NaLi2Te3 (P-62m)

NaLi2Te3 was built from NaS (P-62m) by replacing 66.7% of the Na by Li in an ordered pattern, then replacing S by Te.

Method
We optimised the atoms and lattice with plane-wave PBEsol in VASP, keeping the symmetry. For comparison we relaxed it with the machine-learned potential MACE-MPA-0.

Computing times, on virtual CPUs of a shared server
Method | k-points | One run
PBEsol (VASP) | 5×5×6 | 3 min on 2 CPUs
r2SCAN+D4 (VASP) | 5×5×6 | 8.4 min on 4 CPUs
MACE-MPA-0 | n/a | under 1 s on 1 CPU
One run is the wall time to compute the 12-atom cell from scratch, at fixed geometry with those k-points, plus any analysis of its bands, orbitals and charges, which differs between methods.

A machine-learned potential finds that this structure, once disturbed, distorts and gains at least 12 meV per atom. The density of states is a broadened average over interpolated bands, and can be 20% or more from the value at the Fermi level itself.

Properties
Method | Formation energy (eV/atom) | Volume per atom (Å³) | Density of states within 0.4 eV of E_F (states/eV per atom)
PBEsol | −0.680 | 27.18 | 0.34
MACE-MPA-0 | −0.724 | 29.17 | n/a

It has no band gap in PBEsol, and the states at the Fermi level are mainly Te p.

Stability
At 0 K, MACE-MPA-0 finds a vibration that is very soft or unstable.

Structure
The crystal is hexagonal (P-62m). Its primitive cell in extended XYZ format, in Å:
12
Lattice="7.8735 0.0003 0 -3.9365 6.8188 0 0 0 6.0744" pbc="T T T"
Na 2.624 0 0
Na -1.312 2.273 0
Li 2.625 4.546 0
Li 5.209 0.07 3.037
Li 1.272 2.203 3.037
Li -2.544 4.546 3.037
Te 3.865 6.694 1.547
Te 3.865 6.694 4.527
Te 0.144 4.546 1.547
Te 0.144 4.546 4.527
Te 3.865 2.398 4.527
Te 3.865 2.398 1.547